Relaxed structures: MgAuSn

One point defect at a time was put into MgAuSn: Mg vacancy; Sn vacancy. The perfect cell has 24 atoms. Its lattice was held, and the atoms relaxed.

A neutral Mg vacancy in MgAuSn (F-43m), 24-atom cell, relaxed in PBEsol (VASP):
{"group": "F-43m", "cell": {"a": 12.838}, "sites": [["Au", "16e", 0.1243, 0.1243, 0.6243], ["Au", "16e", 0.126, 0.126, 0.126], ["Mg", "4b", 0, 0, 0.5], ["Mg", "24g", 0.0013, 0.25, 0.75], ["Sn", "4c", 0.25, 0.25, 0.25], ["Sn", "4d", 0.25, 0.25, 0.75], ["Sn", "24f", 0, 0, 0.2456]]}

A neutral Sn vacancy in MgAuSn (F-43m), 24-atom cell, relaxed in PBEsol (VASP):
{"group": "F-43m", "cell": {"a": 12.838}, "sites": [["Au", "16e", 0.1206, 0.1206, 0.6206], ["Au", "16e", 0.1259, 0.1259, 0.1259], ["Mg", "4a", 0, 0, 0], ["Mg", "4b", 0, 0, 0.5], ["Mg", "24g", 0.0071, 0.25, 0.75], ["Sn", "4c", 0.25, 0.25, 0.25], ["Sn", "24f", 0, 0, 0.2473]]}
